Relaxed structures: CoCuAl2

In CoCuAl2, one Cu atom in 8 was replaced by Li, Ni or Zn. All runs used one cell of 32 atoms, in which the atoms and the lattice relaxed.

CoCuAl2 (Fm-3m), relaxed in r2SCAN (our DFT code):
{"group": "Fm-3m", "cell": {"a": 5.776}, "sites": [["Al", "8c", 0.25, 0.25, 0.25], ["Co", "4a", 0, 0, 0], ["Cu", "4b", 0, 0, 0.5]]}

CoCuAl2 (Fm-3m), relaxed in BEEF-vdW (VASP):
{"group": "Fm-3m", "cell": {"a": 5.851}, "sites": [["Al", "8c", 0.25, 0.25, 0.25], ["Co", "4a", 0, 0, 0], ["Cu", "4b", 0, 0, 0.5]]}

CoCuAl2 (Fm-3m), relaxed in HSE06 (our DFT code):
{"group": "Fm-3m", "cell": {"a": 5.779}, "sites": [["Al", "8c", 0.25, 0.25, 0.25], ["Co", "4a", 0, 0, 0], ["Cu", "4b", 0, 0, 0.5]]}

Li substituting for Cu in CoCuAl2 (Fm-3m), 1 in 8, relaxed in r2SCAN (our DFT code):
{"group": "Fm-3m", "cell": {"a": 11.558}, "sites": [["Al", "32f", 0.1245, 0.1245, 0.3755], ["Al", "32f", 0.1254, 0.1254, 0.1254], ["Co", "8c", 0.25, 0.25, 0.25], ["Co", "24e", 0, 0, 0.249], ["Cu", "4a", 0, 0, 0], ["Cu", "24d", 0, 0.25, 0.25], ["Li", "4b", 0, 0, 0.5]]}

Li substituting for Cu in CoCuAl2 (Fm-3m), 1 in 8, relaxed in PBEsol (our DFT code):
{"group": "Fm-3m", "cell": {"a": 11.551}, "sites": [["Al", "32f", 0.1246, 0.1246, 0.3754], ["Al", "32f", 0.1253, 0.1253, 0.1253], ["Co", "8c", 0.25, 0.25, 0.25], ["Co", "24e", 0, 0, 0.2493], ["Cu", "4a", 0, 0, 0], ["Cu", "24d", 0, 0.25, 0.25], ["Li", "4b", 0, 0, 0.5]]}

Li substituting for Cu in CoCuAl2 (Fm-3m), 1 in 8, relaxed in BEEF-vdW (VASP):
{"group": "Fm-3m", "cell": {"a": 11.701}, "sites": [["Al", "32f", 0.1244, 0.1244, 0.3756], ["Al", "32f", 0.1252, 0.1252, 0.1252], ["Co", "8c", 0.25, 0.25, 0.25], ["Co", "24e", 0, 0, 0.2497], ["Cu", "4a", 0, 0, 0], ["Cu", "24d", 0, 0.25, 0.25], ["Li", "4b", 0, 0, 0.5]]}

Li substituting for Cu in CoCuAl2 (Fm-3m), 1 in 8, relaxed in HSE06 (our DFT code):
{"group": "Fm-3m", "cell": {"a": 11.559}, "sites": [["Al", "32f", 0.1242, 0.1242, 0.3758], ["Al", "32f", 0.1255, 0.1255, 0.1255], ["Co", "8c", 0.25, 0.25, 0.25], ["Co", "24e", 0, 0, 0.2488], ["Cu", "4a", 0, 0, 0], ["Cu", "24d", 0, 0.25, 0.25], ["Li", "4b", 0, 0, 0.5]]}

Ni substituting for Cu in CoCuAl2 (Fm-3m), 1 in 8, relaxed in r2SCAN (our DFT code):
{"group": "Fm-3m", "cell": {"a": 11.531}, "sites": [["Al", "32f", 0.1241, 0.1241, 0.3759], ["Al", "32f", 0.1247, 0.1247, 0.1247], ["Co", "8c", 0.25, 0.25, 0.25], ["Co", "24e", 0, 0, 0.2522], ["Cu", "4a", 0, 0, 0], ["Cu", "24d", 0, 0.25, 0.25], ["Ni", "4b", 0, 0, 0.5]]}

Ni substituting for Cu in CoCuAl2 (Fm-3m), 1 in 8, relaxed in PBEsol (our DFT code):
{"group": "Fm-3m", "cell": {"a": 11.525}, "sites": [["Al", "32f", 0.124, 0.124, 0.376], ["Al", "32f", 0.1248, 0.1248, 0.1248], ["Co", "8c", 0.25, 0.25, 0.25], ["Co", "24e", 0, 0, 0.2517], ["Cu", "4a", 0, 0, 0], ["Cu", "24d", 0, 0.25, 0.25], ["Ni", "4b", 0, 0, 0.5]]}

Ni substituting for Cu in CoCuAl2 (Fm-3m), 1 in 8, relaxed in BEEF-vdW (VASP):
{"group": "Fm-3m", "cell": {"a": 11.677}, "sites": [["Al", "32f", 0.1239, 0.1239, 0.3761], ["Al", "32f", 0.1249, 0.1249, 0.1249], ["Co", "8c", 0.25, 0.25, 0.25], ["Co", "24e", 0, 0, 0.2514], ["Cu", "4a", 0, 0, 0], ["Cu", "24d", 0, 0.25, 0.25], ["Ni", "4b", 0, 0, 0.5]]}

Ni substituting for Cu in CoCuAl2 (Fm-3m), 1 in 8, relaxed in HSE06 (our DFT code):
{"group": "Fm-3m", "cell": {"a": 11.532}, "sites": [["Al", "32f", 0.1244, 0.1244, 0.3756], ["Al", "32f", 0.1246, 0.1246, 0.1246], ["Co", "8c", 0.25, 0.25, 0.25], ["Co", "24e", 0, 0, 0.2546], ["Cu", "4a", 0, 0, 0], ["Cu", "24d", 0, 0.25, 0.25], ["Ni", "4b", 0, 0, 0.5]]}

Zn substituting for Cu in CoCuAl2 (Fm-3m), 1 in 8, relaxed in r2SCAN (our DFT code):
{"group": "Fm-3m", "cell": {"a": 11.579}, "sites": [["Al", "32f", 0.1247, 0.1247, 0.1247], ["Al", "32f", 0.127, 0.127, 0.373], ["Co", "8c", 0.25, 0.25, 0.25], ["Co", "24e", 0, 0, 0.2512], ["Cu", "4a", 0, 0, 0], ["Cu", "24d", 0, 0.25, 0.25], ["Zn", "4b", 0, 0, 0.5]]}

Zn substituting for Cu in CoCuAl2 (Fm-3m), 1 in 8, relaxed in PBEsol (our DFT code):
{"group": "Fm-3m", "cell": {"a": 11.572}, "sites": [["Al", "32f", 0.1247, 0.1247, 0.1247], ["Al", "32f", 0.127, 0.127, 0.373], ["Co", "8c", 0.25, 0.25, 0.25], ["Co", "24e", 0, 0, 0.2512], ["Cu", "4a", 0, 0, 0], ["Cu", "24d", 0, 0.25, 0.25], ["Zn", "4b", 0, 0, 0.5]]}

Zn substituting for Cu in CoCuAl2 (Fm-3m), 1 in 8, relaxed in BEEF-vdW (VASP):
{"group": "Fm-3m", "cell": {"a": 11.726}, "sites": [["Al", "32f", 0.1247, 0.1247, 0.1247], ["Al", "32f", 0.1271, 0.1271, 0.3729], ["Co", "8c", 0.25, 0.25, 0.25], ["Co", "24e", 0, 0, 0.2513], ["Cu", "4a", 0, 0, 0], ["Cu", "24d", 0, 0.25, 0.25], ["Zn", "4b", 0, 0, 0.5]]}

Zn substituting for Cu in CoCuAl2 (Fm-3m), 1 in 8, relaxed in HSE06 (our DFT code):
{"group": "Fm-3m", "cell": {"a": 11.586}, "sites": [["Al", "32f", 0.1246, 0.1246, 0.1246], ["Al", "32f", 0.1272, 0.1272, 0.3728], ["Co", "8c", 0.25, 0.25, 0.25], ["Co", "24e", 0, 0, 0.2516], ["Cu", "4a", 0, 0, 0], ["Cu", "24d", 0, 0.25, 0.25], ["Zn", "4b", 0, 0, 0.5]]}

Zn substituting for Cu in CoCuAl2 (Fm-3m), 1 in 8, relaxed in LDA (CP2K):
{"group": "Fm-3m", "cell": {"a": 11.446}, "sites": [["Al", "32f", 0.1246, 0.1246, 0.1246], ["Al", "32f", 0.127, 0.127, 0.373], ["Co", "8c", 0.25, 0.25, 0.25], ["Co", "24e", 0, 0, 0.2514], ["Cu", "4a", 0, 0, 0], ["Cu", "24d", 0, 0.25, 0.25], ["Zn", "4b", 0, 0, 0.5]]}
